Trigonal Ge6NbTe8 from first principles

Ge6NbTe8 was modelled from Ge6SnTe8 (R-3) by replacing Sn by Nb.

Method
The geometry is from r2SCAN+rVV10 (VASP, 500 eV cutoff) under symmetry constraints. Values from rev-vdW-DF2 (VASP) follow a separate relaxation.

Computing times, on virtual CPUs of a shared Intel Xeon server
Method | k-points | One run
r2SCAN+rVV10 (VASP) | 5×5×5 | 6.2 min on 16 CPUs
rev-vdW-DF2 (VASP) | 5×5×5 | 3.7 min on 16 CPUs
MVS (VASP) | 5×5×5 | 4.8 min on 8 CPUs
One run is the wall time to compute the 15-atom cell from scratch, at fixed geometry with those k-points, plus any analysis of its bands, orbitals and charges, which differs between methods.

The density of states is a broadened average over interpolated bands, and can be 20% or more from the value at the Fermi level itself.

Structure
The crystal is trigonal (R-3). Its primitive cell in extended XYZ format, in Å:
15
Lattice="4.8497 5.7523 2.7999 0 5.7523 -5.5999 -4.8497 5.7523 2.7999" pbc="T T T"
Ge 1.268 6.104 -2
Ge -1.268 11.153 2
Ge -2.366 6.104 -0.098
Ge 2.366 11.153 0.098
Ge 1.098 6.104 2.098
Ge -1.098 11.153 -2.098
Nb 0 0 0
Te 0 4.743 0
Te 0 12.513 0
Te -0.809 7.386 -3.416
Te 0.809 9.871 3.416
Te -2.554 7.386 2.408
Te 2.554 9.871 -2.408
Te 3.362 7.386 1.007
Te -3.362 9.871 -1.007

Properties
Property | r2SCAN+rVV10 | rev-vdW-DF2
Formation energy (eV/atom) | −0.014 | −0.018
Volume per atom (Å³) | 31.24 | 30.27
Density of states within 0.4 eV of E_F (states/eV per atom) | 0.46 | 0.49

It has no band gap in r2SCAN+rVV10, and the states at the Fermi level are mainly Nb d.